Relaxed structures from a DFT study of interstitial Fe in Si (Fd-3m); neutral

They can include metastable forms, forms that only their symmetry keeps from distorting, and reference structures, such as a clean host or a free molecule. Many lattices were held, and may come from another functional.

A supercell with the defect (1 Fe and 64 Si atoms, net moment 2 μB), relaxed in r2SCAN:
65
Lattice="0 0 10.8796 0 -10.8796 0 10.8796 0 0" pbc="T T T"
Si 0.699 -10.219 0.7
Si 6.124 -10.202 0.683
Si 3.394 -7.477 0.683
Si 8.819 -7.46 0.7
Si 0.682 -4.765 0.683
Si 6.117 -4.757 0.675
Si 3.402 -2.042 0.675
Si 8.837 -2.035 0.683
Si 4.759 -8.839 2.036
Si 10.199 -8.839 2.047
Si 2.042 -6.117 2.043
Si 4.759 -3.4 2.041
Si 10.199 -3.4 2.036
Si 7.476 -0.683 2.043
Si 7.466 -6.107 2.053
Si 2.052 -0.693 2.053
Si 3.402 -10.194 3.403
Si 8.837 -10.202 3.395
Si 0.682 -7.477 3.395
Si 6.117 -7.485 3.403
Si 3.4 -4.759 3.401
Si 8.844 -4.757 3.403
Si 0.674 -2.042 3.403
Si 6.118 -2.04 3.401
Si 2.036 -8.839 4.76
Si 7.483 -8.839 4.76
Si 4.759 -6.119 4.76
Si 10.199 -6.123 4.76
Si 2.04 -3.4 4.76
Si 7.479 -3.4 4.76
Si 4.759 -0.68 4.76
Si 10.199 -0.676 4.76
Si 0.682 -10.202 6.125
Si 6.117 -10.194 6.118
Si 3.402 -7.485 6.118
Si 8.837 -7.477 6.125
Si 0.674 -4.757 6.118
Si 6.118 -4.759 6.119
Si 3.4 -2.041 6.119
Si 8.844 -2.042 6.118
Si 4.759 -8.839 7.484
Si 10.199 -8.839 7.473
Si 2.052 -6.107 7.467
Si 7.476 -6.117 7.477
Si 4.759 -3.4 7.48
Si 10.199 -3.4 7.484
Si 2.042 -0.683 7.477
Si 7.466 -0.693 7.467
Si 3.394 -10.202 8.837
Si 8.82 -10.219 8.82
Si 0.699 -7.46 8.82
Si 6.124 -7.477 8.837
Si 3.402 -4.757 8.845
Si 8.837 -4.765 8.837
Si 0.682 -2.035 8.837
Si 6.117 -2.042 8.845
Si 2.046 -8.839 10.2
Si 7.472 -8.839 10.2
Fe 10.199 -8.84 10.2
Si 4.759 -6.123 10.2
Si 10.199 -6.112 10.2
Si 2.036 -3.4 10.2
Si 7.483 -3.4 10.2
Si 4.759 -0.676 10.2
Si 10.199 -0.687 10.2

A supercell with the defect (1 Fe and 216 Si atoms, net moment 2 μB), relaxed in r2SCAN:
217
Lattice="0 0 16.3194 0 -16.3194 0 16.3194 0 0" pbc="T T T"
Si 0.7 -15.659 0.699
Si 6.119 -15.639 0.679
Si 11.566 -15.643 0.683
Si 3.394 -12.916 0.683
Si 8.841 -12.921 0.679
Si 14.26 -12.9 0.699
Si 0.684 -10.206 0.683
Si 6.12 -10.2 0.68
Si 11.556 -10.196 0.675
Si 3.4 -7.48 0.68
Si 8.839 -7.479 0.679
Si 14.281 -7.481 0.679
Si 0.679 -4.759 0.679
Si 6.121 -4.761 0.679
Si 11.56 -4.76 0.68
Si 3.404 -2.044 0.675
Si 8.84 -2.04 0.68
Si 14.276 -2.034 0.683
Si 4.759 -14.277 2.038
Si 10.2 -14.282 2.038
Si 15.639 -14.279 2.047
Si 2.044 -11.555 2.044
Si 7.481 -11.56 2.04
Si 4.76 -8.839 2.04
Si 10.198 -8.838 2.041
Si 15.642 -8.84 2.038
Si 2.039 -6.118 2.04
Si 7.479 -6.12 2.04
Si 12.92 -6.121 2.04
Si 4.761 -3.401 2.041
Si 10.199 -3.4 2.04
Si 15.636 -3.399 2.038
Si 7.478 -0.679 2.04
Si 12.915 -0.684 2.044
Si 12.906 -11.546 2.054
Si 2.053 -0.693 2.054
Si 3.404 -15.635 3.403
Si 8.84 -15.64 3.399
Si 14.276 -15.643 3.393
Si 0.684 -12.916 3.393
Si 6.12 -12.92 3.399
Si 11.556 -12.925 3.403
Si 3.403 -10.197 3.402
Si 8.84 -10.2 3.399
Si 14.285 -10.196 3.403
Si 0.68 -7.48 3.399
Si 6.12 -7.48 3.4
Si 11.56 -7.48 3.399
Si 3.4 -4.76 3.399
Si 8.84 -4.76 3.4
Si 14.279 -4.76 3.399
Si 0.675 -2.044 3.403
Si 6.12 -2.04 3.399
Si 11.557 -2.043 3.402
Si 2.038 -14.277 4.759
Si 7.479 -14.279 4.76
Si 12.921 -14.282 4.759
Si 4.76 -11.56 4.761
Si 10.198 -11.559 4.761
Si 15.642 -11.561 4.759
Si 2.039 -8.839 4.761
Si 7.479 -8.839 4.76
Si 12.919 -8.838 4.761
Si 4.76 -6.12 4.76
Si 10.199 -6.12 4.76
Si 15.639 -6.12 4.76
Si 2.04 -3.401 4.761
Si 7.479 -3.4 4.76
Si 12.92 -3.4 4.761
Si 4.761 -0.68 4.761
Si 10.199 -0.679 4.761
Si 15.636 -0.678 4.759
Si 0.679 -15.639 6.118
Si 6.121 -15.639 6.12
Si 11.56 -15.64 6.12
Si 3.4 -12.92 6.12
Si 8.839 -12.92 6.12
Si 14.281 -12.921 6.118
Si 0.68 -10.2 6.12
Si 6.12 -10.2 6.12
Si 11.56 -10.2 6.12
Si 3.4 -7.48 6.12
Si 8.84 -7.48 6.119
Si 14.28 -7.479 6.12
Si 0.68 -4.761 6.12
Si 6.12 -4.76 6.119
Si 11.56 -4.76 6.12
Si 3.4 -2.04 6.12
Si 8.84 -2.04 6.12
Si 14.279 -2.04 6.12
Si 4.759 -14.279 7.48
Si 10.2 -14.279 7.48
Si 15.639 -14.279 7.48
Si 2.039 -11.56 7.481
Si 7.479 -11.559 7.48
Si 12.92 -11.56 7.479
Si 4.76 -8.839 7.48
Si 10.199 -8.839 7.48
Si 15.639 -8.84 7.48
Si 2.04 -6.12 7.48
Si 7.479 -6.12 7.48
Si 12.919 -6.12 7.48
Si 4.76 -3.4 7.48
Si 10.199 -3.4 7.48
Si 15.639 -3.399 7.48
Si 2.039 -0.679 7.479
Si 7.479 -0.68 7.48
Si 12.92 -0.679 7.481
Si 3.4 -15.64 8.839
Si 8.839 -15.639 8.839
Si 14.281 -15.639 8.841
Si 0.679 -12.921 8.841
Si 6.121 -12.92 8.839
Si 11.56 -12.92 8.839
Si 3.4 -10.2 8.839
Si 8.84 -10.2 8.839
Si 14.279 -10.2 8.839
Si 0.68 -7.479 8.839
Si 6.12 -7.48 8.84
Si 11.56 -7.48 8.839
Si 3.4 -4.76 8.839
Si 8.84 -4.76 8.84
Si 14.28 -4.761 8.839
Si 0.68 -2.04 8.839
Si 6.12 -2.04 8.839
Si 11.56 -2.04 8.839
Si 2.038 -14.282 10.201
Si 7.479 -14.279 10.2
Si 12.921 -14.277 10.201
Si 4.761 -11.559 10.199
Si 10.199 -11.56 10.199
Si 15.636 -11.561 10.201
Si 2.04 -8.838 10.199
Si 7.479 -8.839 10.2
Si 12.92 -8.839 10.199
Si 4.76 -6.12 10.2
Si 10.199 -6.12 10.2
Si 15.639 -6.12 10.2
Si 2.039 -3.4 10.199
Si 7.479 -3.4 10.2
Si 12.919 -3.401 10.199
Si 4.76 -0.679 10.199
Si 10.198 -0.68 10.199
Si 15.642 -0.678 10.201
Si 0.684 -15.643 11.566
Si 6.12 -15.64 11.56
Si 11.556 -15.635 11.556
Si 3.404 -12.925 11.556
Si 8.84 -12.92 11.56
Si 14.276 -12.916 11.566
Si 0.675 -10.196 11.556
Si 6.12 -10.2 11.56
Si 11.557 -10.197 11.557
Si 3.4 -7.48 11.56
Si 8.84 -7.48 11.559
Si 14.279 -7.48 11.56
Si 0.68 -4.76 11.56
Si 6.12 -4.76 11.559
Si 11.56 -4.76 11.56
Si 3.403 -2.043 11.557
Si 8.84 -2.04 11.56
Si 14.285 -2.044 11.556
Si 4.759 -14.282 12.922
Si 10.2 -14.277 12.922
Si 15.639 -14.279 12.913
Si 7.478 -11.56 12.92
Si 12.915 -11.555 12.916
Si 2.053 -11.546 12.906
Si 4.761 -8.838 12.919
Si 10.199 -8.839 12.92
Si 15.636 -8.84 12.922
Si 2.039 -6.121 12.92
Si 7.479 -6.12 12.92
Si 12.92 -6.118 12.92
Si 4.76 -3.4 12.92
Si 10.198 -3.401 12.919
Si 15.642 -3.399 12.922
Si 2.044 -0.684 12.916
Si 7.481 -0.679 12.92
Si 12.906 -0.693 12.906
Si 14.26 -15.659 14.26
Si 3.394 -15.643 14.276
Si 8.841 -15.639 14.28
Si 0.7 -12.9 14.26
Si 6.119 -12.921 14.28
Si 11.566 -12.916 14.276
Si 3.404 -10.196 14.284
Si 8.84 -10.2 14.279
Si 14.276 -10.206 14.276
Si 0.679 -7.481 14.28
Si 6.121 -7.479 14.28
Si 11.56 -7.48 14.279
Si 3.4 -4.76 14.279
Si 8.839 -4.761 14.28
Si 14.281 -4.759 14.28
Si 0.684 -2.034 14.276
Si 6.12 -2.04 14.279
Si 11.556 -2.044 14.284
Si 2.046 -14.279 15.64
Si 7.479 -14.279 15.64
Si 12.913 -14.279 15.64
Fe 15.639 -14.279 15.639
Si 4.759 -11.561 15.642
Si 10.2 -11.561 15.637
Si 15.639 -11.553 15.64
Si 2.038 -8.84 15.642
Si 7.479 -8.84 15.64
Si 12.921 -8.84 15.637
Si 4.759 -6.12 15.64
Si 10.2 -6.12 15.64
Si 15.639 -6.12 15.64
Si 2.038 -3.399 15.637
Si 7.479 -3.399 15.64
Si 12.921 -3.399 15.642
Si 4.759 -0.678 15.637
Si 10.2 -0.678 15.642
Si 15.639 -0.686 15.64

A supercell with the defect (1 Fe and 64 Si atoms, net moment 2 μB), relaxed in HSE06 with r2SCAN's correction to the forces for the k-mesh:
65
Lattice="0 0 10.8634 0 -10.8634 0 10.8634 0 0" pbc="T T T"
Si 0.703 -10.208 0.7
Si 6.116 -10.189 0.68
Si 3.393 -7.467 0.68
Si 8.803 -7.445 0.703
Si 0.683 -4.758 0.68
Si 6.108 -4.75 0.672
Si 3.398 -2.04 0.673
Si 8.825 -2.035 0.68
Si 4.752 -8.826 2.034
Si 10.183 -8.825 2.049
Si 2.038 -6.108 2.04
Si 4.751 -3.393 2.038
Si 10.184 -3.394 2.034
Si 7.466 -0.68 2.04
Si 7.451 -6.093 2.054
Si 2.05 -0.692 2.054
Si 3.399 -10.179 3.397
Si 8.825 -10.189 3.39
Si 0.683 -7.467 3.39
Si 6.108 -7.475 3.397
Si 3.396 -4.753 3.394
Si 8.833 -4.75 3.397
Si 0.674 -2.041 3.397
Si 6.111 -2.038 3.394
Si 2.032 -8.825 4.754
Si 7.471 -8.826 4.753
Si 4.751 -6.109 4.754
Si 10.183 -6.113 4.753
Si 2.036 -3.394 4.754
Si 7.467 -3.393 4.754
Si 4.752 -0.678 4.754
Si 10.183 -0.674 4.754
Si 0.683 -10.189 6.113
Si 6.108 -10.179 6.106
Si 3.398 -7.475 6.107
Si 8.825 -7.467 6.113
Si 0.674 -4.75 6.106
Si 6.111 -4.753 6.109
Si 3.397 -2.039 6.109
Si 8.832 -2.04 6.107
Si 4.751 -8.825 7.473
Si 10.184 -8.826 7.457
Si 2.05 -6.093 7.455
Si 7.466 -6.108 7.467
Si 4.752 -3.394 7.469
Si 10.183 -3.393 7.473
Si 2.038 -0.681 7.467
Si 7.451 -0.692 7.455
Si 3.392 -10.189 8.822
Si 8.805 -10.208 8.803
Si 6.115 -7.467 8.822
Si 0.703 -7.447 8.803
Si 3.399 -4.75 8.831
Si 8.825 -4.758 8.822
Si 0.683 -2.035 8.822
Si 6.108 -2.041 8.831
Si 2.048 -8.826 10.184
Si 7.456 -8.825 10.186
Fe 10.184 -8.826 10.185
Si 4.752 -6.113 10.185
Si 10.183 -6.098 10.186
Si 2.032 -3.393 10.186
Si 7.471 -3.394 10.185
Si 4.751 -0.674 10.185
Si 10.184 -0.691 10.185

A supercell with the defect (1 Fe and 64 Si atoms, net moment 2 μB), relaxed in PBEsol with r2SCAN's correction to the forces for the k-mesh:
65
Lattice="0 0 10.8716 0 -10.8716 0 10.8716 0 0" pbc="T T T"
Si 0.704 -10.217 0.702
Si 6.127 -10.194 0.68
Si 3.387 -7.473 0.68
Si 8.811 -7.452 0.701
Si 0.682 -4.768 0.68
Si 6.113 -4.754 0.672
Si 3.402 -2.043 0.671
Si 8.832 -2.028 0.68
Si 4.755 -8.833 2.032
Si 10.192 -8.834 2.031
Si 2.041 -6.11 2.044
Si 4.755 -3.397 2.04
Si 10.192 -3.396 2.032
Si 7.469 -0.682 2.044
Si 7.458 -6.099 2.054
Si 2.054 -0.695 2.053
Si 3.401 -10.187 3.399
Si 8.833 -10.194 3.386
Si 0.682 -7.474 3.386
Si 6.113 -7.482 3.4
Si 3.399 -4.755 3.398
Si 8.841 -4.754 3.4
Si 0.674 -2.042 3.399
Si 6.114 -2.04 3.398
Si 2.03 -8.833 4.757
Si 7.481 -8.833 4.757
Si 4.755 -6.113 4.757
Si 10.192 -6.122 4.757
Si 2.038 -3.396 4.758
Si 7.472 -3.397 4.757
Si 4.754 -0.679 4.758
Si 10.192 -0.671 4.757
Si 0.68 -10.192 6.125
Si 6.114 -10.187 6.112
Si 3.402 -7.483 6.11
Si 8.832 -7.473 6.125
Si 0.674 -4.755 6.111
Si 6.114 -4.755 6.113
Si 3.398 -2.039 6.114
Si 8.842 -2.043 6.11
Si 4.756 -8.833 7.482
Si 10.19 -8.831 7.485
Si 2.054 -6.1 7.459
Si 7.469 -6.11 7.471
Si 4.754 -3.396 7.475
Si 10.192 -3.397 7.482
Si 2.04 -0.681 7.472
Si 7.459 -0.695 7.459
Si 3.387 -10.192 8.833
Si 8.81 -10.217 8.808
Si 0.704 -7.451 8.808
Si 6.127 -7.474 8.831
Si 3.401 -4.755 8.838
Si 8.833 -4.768 8.83
Si 0.68 -2.028 8.833
Si 6.114 -2.042 8.838
Si 2.028 -8.831 10.194
Si 7.481 -8.834 10.192
Fe 10.191 -8.832 10.193
Si 4.755 -6.122 10.192
Si 10.192 -6.122 10.191
Si 2.03 -3.397 10.192
Si 7.48 -3.396 10.192
Si 4.756 -0.671 10.193
Si 10.19 -0.669 10.194
